NiAu2CdZn4 (R-3m)

The starting structure is that of AuCuZn2 (Fm-3m), with Cu replaced by equal parts of Ni and Cd in one ordered arrangement.

Method
VASP relaxed the cell in PBEsol, with PBE PAW potentials (Ni, Zn, Cd, Au), a 450 eV cutoff, Gaussian smearing of 0.1 eV. A copy was also relaxed with the machine-learned potential MACE-MPA-0.

Computing times, on virtual CPUs of a shared server
Method | k-points | One run
PBEsol (VASP) | 10×10×10 | 3.3 min on 6 CPUs
MS2 (VASP) | 10×10×10 | 14 min on 8 CPUs
MACE-MPA-0 | n/a | under 1 s on 1 CPU
One run is the wall time to compute the 8-atom cell from scratch, at fixed geometry with those k-points, plus any analysis of its bands, orbitals and charges, which differs between methods.

A machine-learned potential finds that this structure, once disturbed, distorts and gains at least 22 meV per atom. The density of states is a broadened average over interpolated bands, and can be 20% or more from the value at the Fermi level itself. The properties listed below are for a state with no moment on Ni.

Properties
Method | Formation energy (eV/atom) | Volume per atom (Å³) | Density of states at E_F (states/eV per atom)
PBEsol | −0.136 | 14.83 | 0.31
MACE-MPA-0 | −0.125 | 15.62 | n/a

It has no band gap in PBEsol.

Stability
At 0 K, MACE-MPA-0 finds almost no stiffness against one strain.

Structure
The crystal is trigonal (R-3m). Its primitive cell in JSON:
{"lattice_angstrom": [[4.354, 0.0, 0.0], [-2.177, -3.7707, 0.0], [0.0, 2.5138, -7.2272]], "species": ["Ni", "Zn", "Zn", "Zn", "Zn", "Cd", "Au", "Au"], "fractional": [[0.5, 0.0, 0.5], [0.6147, 0.2295, 0.8442], [0.3853, 0.7705, 0.1558], [0.1323, 0.2647, 0.397], [0.8677, 0.7353, 0.603], [0.0, 0.0, 0.0], [0.7486, 0.4971, 0.2457], [0.2514, 0.5029, 0.7543]]}